Relaxed structures: ZrTa3Al2C2

Films of ZrTa3Al2C2 with (11-20) faces were cut to different thicknesses. Each has the bulk's composition, and bare surfaces. The in-plane lattice was held at the bulk's, and all atoms relaxed.

ZrTa3Al2C2 (P3m1), relaxed in r2SCAN:
{"group": "P3m1", "cell": {"a": 3.123, "c": 14.125}, "sites": [["Al", "1a", 0, 0, 0.6592], ["Al", "1b", "1/3", "2/3", 0.1696], ["C", "1c", "2/3", "1/3", 0.4148], ["C", "1c", "2/3", "1/3", 0.9018], ["Ta", "1a", 0, 0, 0.3273], ["Ta", "1b", "1/3", "2/3", 0.5029], ["Ta", "1b", "1/3", "2/3", 0.8165], ["Zr", "1a", 0, 0, 0.9996]]}

ZrTa3Al2C2 (P3m1), relaxed in PBEsol:
{"group": "P3m1", "cell": {"a": 3.11, "c": 14.055}, "sites": [["Al", "1a", 0, 0, 0.6592], ["Al", "1b", "1/3", "2/3", 0.1691], ["C", "1c", "2/3", "1/3", 0.4147], ["C", "1c", "2/3", "1/3", 0.9024], ["Ta", "1a", 0, 0, 0.3277], ["Ta", "1b", "1/3", "2/3", 0.5023], ["Ta", "1b", "1/3", "2/3", 0.8169], ["Zr", "1a", 0, 0, 0.9992]]}

The (11-20) surface of ZrTa3Al2C2 (P3m1), 4.7 Å film, relaxed in r2SCAN:
24
Lattice="14.1259 0 0 0 5.4093 0 0 0 16.1103" pbc="T T F"
Zr 0.211 2.735 6.354
C 8.282 4.504 6.527
C 1.348 4.569 6.526
Ta 2.496 0.832 6.641
Ta 7.173 0.825 6.586
Al 11.704 1.165 6.635
Ta 9.37 2.755 6.588
Al 4.801 2.484 6.663
Zr 14.049 0.032 8.055
C 8.281 1.769 8.055
C 1.267 1.86 8.055
Ta 2.526 3.65 8.055
Ta 7.025 3.593 8.055
Al 11.79 3.555 8.055
Al 4.832 5.346 8.055
Ta 9.551 5.37 8.055
Al 4.801 2.484 9.447
Ta 2.496 0.832 9.47
Ta 7.173 0.825 9.524
Al 11.704 1.165 9.476
Ta 9.37 2.755 9.522
C 8.282 4.504 9.583
C 1.348 4.569 9.585
Zr 0.211 2.735 9.757

The (11-20) surface of ZrTa3Al2C2 (P3m1), 4.7 Å film, relaxed in PBEsol:
24
Lattice="14.0549 0 0 0 5.3871 0 0 0 16.1103" pbc="T T F"
Zr 0.184 2.735 6.387
C 8.247 4.484 6.534
C 1.328 4.552 6.528
Ta 7.123 0.814 6.605
Al 11.652 1.133 6.635
Ta 9.347 2.747 6.609
Ta 2.495 0.825 6.677
Al 4.774 2.5 6.66
Zr 13.985 0.036 8.055
C 1.25 1.85 8.055
C 8.242 1.76 8.055
Ta 2.5 3.627 8.055
Ta 7.001 3.57 8.055
Al 11.738 3.552 8.055
Al 4.816 5.313 8.055
Ta 9.502 5.356 8.055
Ta 2.495 0.825 9.434
Ta 7.123 0.814 9.505
Al 11.652 1.133 9.475
Al 4.774 2.5 9.45
Ta 9.347 2.747 9.501
C 8.247 4.484 9.577
C 1.328 4.552 9.582
Zr 0.184 2.735 9.723

The (11-20) surface of ZrTa3Al2C2 (P3m1), 6.2 Å film, relaxed in r2SCAN:
32
Lattice="14.1259 0 0 0 5.4093 0 0 0 17.6655" pbc="T T F"
Zr 0.22 2.742 6.287
Ta 7.203 0.847 6.547
Ta 9.34 2.746 6.536
C 1.375 4.537 6.511
Ta 2.505 0.8 6.607
C 8.283 4.511 6.574
Al 4.799 2.42 6.946
Al 11.731 1.23 6.952
Al 11.744 3.742 7.782
Al 4.817 5.256 7.858
C 1.298 1.825 7.997
Ta 9.52 0.003 8.094
Zr 14.101 0.005 8.055
C 8.283 1.794 8.075
Ta 2.509 3.619 8.079
Ta 7.042 3.59 8.096
Ta 2.509 0.914 9.587
Ta 7.042 0.886 9.569
Ta 9.52 2.708 9.572
Zr 14.101 2.71 9.61
C 8.283 4.499 9.591
C 1.298 4.53 9.668
Al 4.817 2.551 9.807
Al 11.744 1.038 9.883
Al 11.731 3.935 10.714
Al 4.799 5.125 10.719
Ta 9.34 0.041 11.129
C 8.283 1.806 11.092
Ta 2.505 3.505 11.058
Ta 7.203 3.552 11.118
C 1.375 1.832 11.155
Zr 0.22 0.038 11.378

The (11-20) surface of ZrTa3Al2C2 (P3m1), 6.2 Å film, relaxed in PBEsol:
32
Lattice="14.0549 0 0 0 5.3871 0 0 0 17.6655" pbc="T T F"
Zr 0.208 2.729 6.322
C 1.36 4.519 6.515
Ta 2.506 0.797 6.633
Ta 7.142 0.835 6.575
Ta 9.308 2.738 6.559
C 8.245 4.492 6.571
Al 11.676 1.202 6.927
Al 4.774 2.443 6.892
Al 11.693 3.712 7.789
Al 4.794 5.258 7.887
C 1.291 1.818 8.007
Ta 9.469 0.002 8.094
Zr 14.035 0.004 8.061
C 8.239 1.782 8.077
Ta 2.491 3.605 8.081
Ta 7.01 3.571 8.091
Ta 2.491 0.911 9.584
Ta 7.01 0.877 9.574
Ta 9.469 2.695 9.571
Zr 14.035 2.698 9.605
C 8.239 4.476 9.589
C 1.291 4.511 9.658
Al 4.794 2.564 9.778
Al 11.693 1.019 9.877
Al 11.676 3.895 10.739
Al 4.774 5.137 10.774
Ta 2.506 3.491 11.032
Ta 9.308 0.044 11.107
C 8.245 1.799 11.094
Ta 7.142 3.529 11.091
C 1.36 1.825 11.15
Zr 0.208 0.035 11.343

The (11-20) surface of ZrTa3Al2C2 (P3m1), 7.8 Å film, relaxed in r2SCAN:
40
Lattice="14.1259 0 0 0 5.4093 0 0 0 19.2207" pbc="T T F"
Zr 0.259 2.728 6.275
Ta 9.336 2.769 6.549
C 1.448 4.523 6.455
C 8.241 4.516 6.54
Ta 2.58 0.797 6.627
Ta 7.114 0.849 6.619
Al 11.724 1.221 6.839
Al 4.811 2.508 6.763
Al 11.729 3.729 7.776
Zr 0.006 0.002 7.918
Ta 9.491 0.015 8.01
C 1.308 1.824 7.999
Ta 2.536 3.603 8.034
C 8.295 1.816 8.091
Ta 7.034 3.578 8.054
Al 4.813 5.363 8.087
Al 11.759 0.607 9.61
Ta 2.47 0.9 9.61
Ta 7.07 0.896 9.61
Al 4.772 2.684 9.61
Ta 9.568 2.71 9.61
Zr 14.047 2.693 9.61
C 1.289 4.501 9.61
C 8.305 4.496 9.61
C 8.295 1.816 11.13
Al 4.813 5.363 11.134
Ta 9.491 0.015 11.211
C 1.308 1.824 11.222
Ta 2.536 3.603 11.187
Ta 7.034 3.578 11.167
Zr 0.006 0.002 11.303
Al 11.729 3.729 11.444
Al 11.724 1.221 12.381
Al 4.811 2.508 12.458
Ta 2.58 0.797 12.594
Ta 7.114 0.849 12.601
Ta 9.336 2.769 12.672
C 8.241 4.516 12.68
C 1.448 4.523 12.766
Zr 0.259 2.728 12.946

The (11-20) surface of ZrTa3Al2C2 (P3m1), 7.8 Å film, relaxed in PBEsol:
40
Lattice="14.0549 0 0 0 5.3871 0 0 0 19.2207" pbc="T T F"
Zr 0.238 2.72 6.315
C 1.429 4.509 6.469
C 8.21 4.501 6.542
Ta 2.571 0.799 6.65
Ta 7.055 0.83 6.644
Ta 9.321 2.771 6.582
Al 4.785 2.532 6.742
Al 11.667 1.175 6.799
Al 11.686 3.677 7.83
Zr 0.005 0.002 7.932
Ta 9.448 0.012 8.025
C 1.301 1.815 8.005
Ta 2.517 3.59 8.041
C 8.248 1.798 8.083
Ta 7.006 3.564 8.059
Al 4.786 5.343 8.08
Al 11.701 0.692 9.61
Ta 2.455 0.898 9.61
Ta 7.038 0.89 9.61
Al 4.75 2.669 9.61
Ta 9.494 2.697 9.61
Zr 14.005 2.677 9.61
C 1.276 4.487 9.61
C 8.26 4.48 9.61
C 8.248 1.798 11.138
Al 4.786 5.343 11.141
Ta 9.448 0.012 11.196
C 1.301 1.815 11.215
Ta 2.517 3.59 11.179
Ta 7.006 3.564 11.161
Zr 0.005 0.002 11.289
Al 11.686 3.677 11.391
Al 11.667 1.175 12.421
Al 4.785 2.532 12.478
Ta 2.571 0.799 12.571
Ta 7.055 0.83 12.577
Ta 9.321 2.771 12.639
C 8.21 4.501 12.679
C 1.429 4.509 12.752
Zr 0.238 2.72 12.906
